Relaxed structures: C10H6Cl2N2S2

Hydrostatic pressure was applied to C10H6Cl2N2S2. The atoms and the lattice relaxed at each pressure.

C10H6Cl2N2S2 (P-1), at 3 GPa, relaxed in HSE06+D3 (VASP):
{"group": "P-1", "cell": {"a": 5.81, "b": 6.974, "c": 12.237, "alpha": 93.02, "beta": 99.16, "gamma": 98.91}, "sites": [["C", "2i", 0.0874, 0.974, 0.1079], ["C", "2i", 0.1037, 0.5724, 0.9143], ["C", "2i", 0.1197, 0.3957, 0.2662], ["C", "2i", 0.1439, 0.4912, 0.1001], ["C", "2i", 0.158, 0.0756, 0.934], ["C", "2i", 0.1612, 0.1545, 0.7629], ["C", "2i", 0.1993, 0.3641, 0.3835], ["C", "2i", 0.2475, 0.0506, 0.0434], ["C", "2i", 0.2491, 0.5675, 0.0144], ["C", "2i", 0.2607, 0.2199, 0.6649], ["Cl", "2i", 0.2548, 0.5913, 0.4649], ["Cl", "2i", 0.2998, 0.0159, 0.5799], ["H", "2i", 0.0684, 0.2673, 0.4174], ["H", "2i", 0.1449, 0.299, 0.6131], ["H", "2i", 0.3654, 0.309, 0.3932], ["H", "2i", 0.4332, 0.3092, 0.6924], ["H", "2i", 0.4341, 0.0868, 0.0757], ["H", "2i", 0.4355, 0.6241, 0.0297], ["N", "2i", 0.2639, 0.4684, 0.2033], ["N", "2i", 0.2919, 0.1467, 0.8578], ["S", "2i", 0.139, 0.9226, 0.2441], ["S", "2i", 0.1766, 0.6515, 0.7918]]}
